Relaxed structures: BaRuO3

In BaRuO3, one Ru atom in 8 was replaced by Zr, In or Sb. All runs used one cell of 40 atoms, in which the atoms and the lattice relaxed.

Zr substituting for Ru in BaRuO3 (P63/mmc), 1 in 8, relaxed in PBEsol:
40
Lattice="5.7116 0 0 -2.8558 4.9464 0 0 0 19.0442" pbc="T T T"
Ba 0 0 0.028
Ru 2.856 1.649 1.067
O 1.531 0.884 2.321
O 4.181 0.884 2.321
O 2.856 3.179 2.321
Ba 0 3.298 2.353
Ru 2.856 1.649 3.599
O 2.856 0.018 4.67
O 1.443 2.464 4.67
O 4.268 2.464 4.67
Ba 0 0 4.894
Ru 0 3.298 5.726
O 0 1.753 6.976
O -1.338 4.07 6.976
O 1.338 4.07 6.976
Ba 2.856 1.649 7.08
Zr 0 3.298 8.449
O 2.856 0.052 9.553
O 1.473 2.447 9.553
O 4.239 2.447 9.553
Ba 0 0 9.847
Ru 2.856 1.649 10.726
O 1.501 0.867 11.988
O 4.21 0.867 11.988
O 2.856 3.213 11.988
Ba 0 3.298 12.03
Ru 2.856 1.649 13.209
Ba 0 0 14.335
O 2.856 0.002 14.316
O 1.429 2.472 14.316
O 4.282 2.472 14.316
Ru 0 3.298 15.427
Ba 2.856 1.649 16.676
O 0 1.754 16.674
O -1.337 4.069 16.674
O 1.337 4.069 16.674
Ru 0 3.298 17.928
O -1.422 2.477 19.021
O 1.422 2.477 19.021
O 0 4.94 19.021

In substituting for Ru in BaRuO3 (P63/mmc), 1 in 8, relaxed in PBEsol:
40
Lattice="5.7075 0 0 -2.8537 4.9428 0 0 0 19.1287" pbc="T T T"
Ba 0 0 0.023
Ru 2.854 1.648 1.062
O 1.53 0.883 2.313
O 4.178 0.883 2.313
O 2.854 3.176 2.313
Ba 0 3.295 2.347
Ru 2.854 1.648 3.598
O 2.854 0.014 4.652
O 1.439 2.464 4.652
O 4.268 2.464 4.652
Ba 0 0 4.903
Ru 0 3.295 5.71
O 0 1.758 6.934
O -1.331 4.064 6.934
O 1.331 4.064 6.934
Ba 2.854 1.648 7.169
In 0 3.295 8.487
O 2.854 0.068 9.68
O 1.485 2.438 9.68
O 4.222 2.438 9.68
Ba 0 0 9.819
Ru 2.854 1.648 10.825
Ba 0 3.295 12.025
O 1.506 0.87 12.083
O 4.201 0.87 12.083
O 2.854 3.204 12.083
Ru 2.854 1.648 13.304
Ba 0 0 14.39
O 2.854 0.002 14.408
O 1.428 2.471 14.408
O 4.279 2.471 14.408
Ru 0 3.295 15.509
Ba 2.854 1.648 16.755
O 0 1.752 16.756
O -1.337 4.067 16.756
O 1.337 4.067 16.756
Ru 0 3.295 18.005
O -1.421 2.475 19.098
O 1.421 2.475 19.098
O 0 4.936 19.098

Sb substituting for Ru in BaRuO3 (P63/mmc), 1 in 8, relaxed in PBEsol:
40
Lattice="5.7004 0 0 -2.8502 4.9367 0 0 0 19.0848" pbc="T T T"
Ba 0 0 0.008
Ru 2.85 1.646 1.078
O 1.516 0.875 2.335
O 4.185 0.875 2.335
O 2.85 3.187 2.335
Ba 0 3.291 2.337
Ru 2.85 1.646 3.594
O 2.85 0.027 4.691
O 1.449 2.455 4.691
O 4.252 2.455 4.691
Ba 0 0 4.763
Ru 0 3.291 5.724
Ba 2.85 1.646 7.091
O 0 1.79 7.085
O -1.3 4.042 7.085
O 1.3 4.042 7.085
Sb 0 3.291 8.463
O 2.85 0.009 9.521
O 1.433 2.464 9.521
O 4.267 2.464 9.521
Ba 0 0 9.838
Ru 2.85 1.646 10.77
O 1.499 0.865 11.995
O 4.202 0.865 11.995
O 2.85 3.206 11.995
Ba 0 3.291 12.071
Ru 2.85 1.646 13.237
O 2.85 0.003 14.346
O 1.428 2.467 14.346
O 4.272 2.467 14.346
Ba 0 0 14.402
Ru 0 3.291 15.461
Ba 2.85 1.646 16.717
O 0 1.748 16.71
O -1.336 4.063 16.71
O 1.336 4.063 16.71
Ru 0 3.291 17.967
O -1.42 2.471 19.068
O 1.42 2.471 19.068
O 0 4.931 19.068
